Cubic SrMgIn2 from first principles

This crystal was built from CaMgIn2 (Fm-3m) by replacing Ca by Sr.

r2SCAN: meta-GGA DFT (VASP), gave the structure
PBEsol: plane-wave DFT (Quantum ESPRESSO), relaxed for itself
SevenNet-0: machine-learned potential, relaxed for itself
TPSS: meta-GGA DFT (VASP), relaxed for itself

Computing times, on virtual CPUs of a shared Intel Xeon server
Method | k-points | One run
r2SCAN (VASP) | 7×7×7 | not given
r2SCAN (GPAW) | 7×7×7 | 82 s on 2 CPUs
PBEsol (Quantum ESPRESSO) | 7×7×7 | not given
TPSS (VASP) | 7×7×7 | not given
B1WC (VASP) | 3×3×3 | not given
HSE06 (VASP) | 3×3×3 | not given
SevenNet-0 | n/a | under 1 s on 1 CPU
One run is the wall time to compute the 4-atom cell from scratch, at fixed geometry with those k-points, plus any analysis of its bands, orbitals and charges, which differs between methods. Semilocal runs correct the energies, forces and stresses of B1WC (VASP) and HSE06 (VASP) for a coarse k-mesh, and a single run's time leaves them out.

Formation energy (eV/atom): r2SCAN gives −0.356, PBEsol gives −0.320, SevenNet-0 gives −0.276, TPSS gives −0.294
Volume per atom (Å³): r2SCAN gives 27.56, PBEsol gives 26.62, SevenNet-0 gives 28.45, TPSS gives 27.43
Bulk modulus (GPa): PBEsol gives 37, SevenNet-0 gives 34
Shear modulus (GPa): PBEsol gives 14, SevenNet-0 gives 2
Debye temperature from elasticity (K): PBEsol gives 184, SevenNet-0 gives 62
Highest TO phonon at Γ (cm⁻¹): PBEsol gives 151, SevenNet-0 gives 126

It has no band gap in r2SCAN. It has none in HSE06 either.

At 0 K, PBEsol finds no imaginary vibration at the zone centre, though SevenNet-0 finds it unstable, with imaginary vibration in a supercell of 32 atoms (down to 28i cm⁻¹).

The crystal is cubic (Fm-3m). Its primitive cell in extended XYZ format, in Å:
4
Lattice="0 3.8056 3.8056 3.8056 0 3.8056 3.8056 3.8056 0" pbc="T T T"
Mg 3.806 3.806 3.806
Sr 0 0 0
In 1.903 1.903 1.903
In 5.708 5.708 5.708